Orthorhombic CaMgLa2 from first principles

The starting structure is a calculated one from the Alexandria database (agm003173531).

We optimised the atoms and lattice with plane-wave r2SCAN in our DFT code, keeping the symmetry. For comparison we relaxed it with the hybrid HSE06 (our DFT code).

Computing times, on virtual CPUs of a shared AMD EPYC server
Method | k-points | One run
r2SCAN (our DFT code) | 10×8×5 | 86 s on 1 CPU
r2SCAN (VASP) | 10×8×5 | not given
MS0 (VASP) | 10×8×5 | not given
r2SCAN+SOC (our DFT code) | 10×8×5 | 2.5 min on 1 CPU
HSE06 (our DFT code) | 8×7×4 | 1.7 min on 2 CPUs
HSEsol (our DFT code) | 8×7×4 | 1.9 min on 2 CPUs
One run is the wall time to compute the 4-atom cell from scratch, at fixed geometry with those k-points, plus any analysis of its bands, orbitals and charges, which differs between methods.

The plasma energy is the unscreened one, from the bands' slopes on the Fermi surface, which was sampled on a fine grid of its own, and not on the k-mesh. It is not the plasmon's energy, which is shifted by transitions between bands. Among metals that have been measured, Drude fits to optical data mostly come within 10% of such values for simple and noble metals. They are up to about 40% lower for transition metals and their compounds, and lower still for strongly correlated ones. The mean over directions is a root mean square. The product ρλ of resistivity and mean free path follows from the Fermi surface alone, which was sampled on a fine grid of its own, and not on the k-mesh. It assumes one mean free path λ for all electrons, and gives neither ρ nor λ by itself. The smaller it is, the less resistivity a thin film's or wire's surfaces add. As a guide to real films it is rough: among metals that have been measured, fits to resistivity against thickness match it for some, and are larger for most, at times tenfold. The mean over directions is a harmonic one. HSE06 tends to make a metal's bands too wide and its moments too large, so a GGA is often nearer to measurement.

Formation energy (eV/atom): r2SCAN gives 0.009, HSE06 gives 0.020
Volume per atom (Å³): r2SCAN gives 34.29, HSE06 gives 35.39
Drude plasma energy (mean over directions), in eV: r2SCAN gives 3.56
Resistivity times mean free path, ρλ (mean over directions), in 10⁻¹⁶ Ω m²: r2SCAN gives 15.4

It has no band gap in r2SCAN. It has none in HSE06 or HSEsol either. LDA in the program VASP disagrees on the volume per atom, giving 30.59 Å³.

At 0 K, PBEsol in our DFT code finds an imaginary vibration in a supercell of 96 atoms, which may only come from too few k-points.

Orthorhombic, Pmm2 (No. 25), with a = 3.700 Å, b = 4.921 Å, c = 7.535 Å
Mg 1d (1/2, 1/2, 0.241)
Ca 1a (0, 0, 0.002)
La 1a (0, 0, 0.490), 1d (1/2, 1/2, 0.696)